Relaxed structures: Hf4InGaN2

In Hf4InGaN2, every In atom was replaced by Sc or Tl. Each began in the structure of Hf4InGaN2, and the atoms and the lattice relaxed within its symmetry.

Hf4InGaN2 (P-6m2), relaxed in r2SCAN (VASP):
{"group": "P-6m2", "cell": {"a": 3.214, "c": 14.281}, "sites": [["Ga", "1b", 0, 0, 0.5], ["Hf", "2g", 0, 0, 0.1718], ["Hf", "2i", "2/3", "1/3", 0.347], ["In", "1e", "2/3", "1/3", 0], ["N", "2h", "1/3", "2/3", 0.2595]]}

Hf4InGaN2 (P-6m2), relaxed in PBEsol (VASP):
{"group": "P-6m2", "cell": {"a": 3.196, "c": 14.209}, "sites": [["Ga", "1b", 0, 0, 0.5], ["Hf", "2g", 0, 0, 0.1716], ["Hf", "2i", "2/3", "1/3", 0.3463], ["In", "1e", "2/3", "1/3", 0], ["N", "2h", "1/3", "2/3", 0.2589]]}

Hf4ScGaN2 (P-6m2), relaxed in PBEsol (VASP):
{"group": "P-6m2", "cell": {"a": 3.199, "c": 14.561}, "sites": [["Ga", "1b", 0, 0, 0.5], ["Hf", "2g", 0, 0, 0.1789], ["Hf", "2i", "2/3", "1/3", 0.3502], ["N", "2h", "1/3", "2/3", 0.2668], ["Sc", "1e", "2/3", "1/3", 0]]}

Hf4TlGaN2 (P-6m2), relaxed in PBEsol (VASP):
{"group": "P-6m2", "cell": {"a": 3.209, "c": 14.187}, "sites": [["Ga", "1b", 0, 0, 0.5], ["Hf", "2g", 0, 0, 0.1727], ["Hf", "2i", "2/3", "1/3", 0.3465], ["N", "2h", "1/3", "2/3", 0.2593], ["Tl", "1e", "2/3", "1/3", 0]]}
